Monoclinic ScBi2AlGaN5 from first principles

ScBi2AlGaN5 was modelled from ScIn2Ga2N5 (Cm; itself made from GaN by substitution) by replacing 50% of the Ga by Al in an ordered pattern, then replacing In by Bi.

Method
We optimised the atoms and lattice with plane-wave r2SCAN in our DFT code, keeping the symmetry. For comparison we relaxed it with the hybrid HSE06 (our DFT code) and PBEsol (our DFT code).

Computing times, on virtual CPUs of a shared AMD EPYC server
Method | k-points | One run
r2SCAN (our DFT code) | 9×9×9 | 3.7 min on 1 CPU
r2SCAN (VASP) | 9×9×9 | not given
PBEsol (our DFT code) | 9×9×9 | 2.6 min on 1 CPU
r2SCAN+D3(BJ)-ATM+SOC (our DFT code) | 9×9×9 | 3.4 min on 8 CPUs
HSE06 (our DFT code) | 9×9×9 | 1.7 min on 16 CPUs
One run is the wall time to compute the 10-atom cell from scratch, at fixed geometry with those k-points, plus any analysis of its bands, orbitals and charges, which differs between methods.

Spin-orbit coupling is left out of the properties listed below, though the crystal holds Bi.

Structure
The crystal is monoclinic (Cm). Its primitive cell in fractional coordinates:
a, b, c = 3.339, 6.12, 7.876 Å; α, β, γ = 75.73°, 102.24°, 105.83°
N 0.4132 0.9852 0.8413
N 0.6389 0.6226 0.6553
N 0.7328 0.0866 0.3791
N 0.9861 0.6525 0.3197
N 0.2274 0.3993 0.0555
Sc 0.2172 0.633 0.8014
Al 0.5802 0.7477 0.4126
Ga 0.7999 0.4038 0.196
Bi 0.0244 0.0151 0.0337
Bi 0.3799 0.2042 0.5555

Sc has 4 N at 2.02 to 2.16 Å; Al has 4 N at 1.87 to 1.96 Å; Ga has 4 N at 1.90 to 2.10 Å.

Properties
Property | r2SCAN | HSE06 | PBEsol
Band gap (eV) | 0.17 | 0.47 | 0.00
Formation energy (eV/atom) | −0.356 | −0.217 | −0.332
Volume per atom (Å³) | 14.82 | 14.76 | 14.62
Bulk modulus (GPa) | n/a | n/a | 119
Harmonic-mean electron mass (m_e) | n/a | 0.536 | n/a
Harmonic-mean hole mass (m_e) | n/a | 0.64 | n/a

Local-orbital LDA in the program CP2K disagrees on the formation energy, giving −0.498 eV/atom. Hartree-Fock in our DFT code has no result, as its relaxation didn't settle in 14 steps.

Stability
At 0 K, PBEsol finds no imaginary vibration at the zone centre.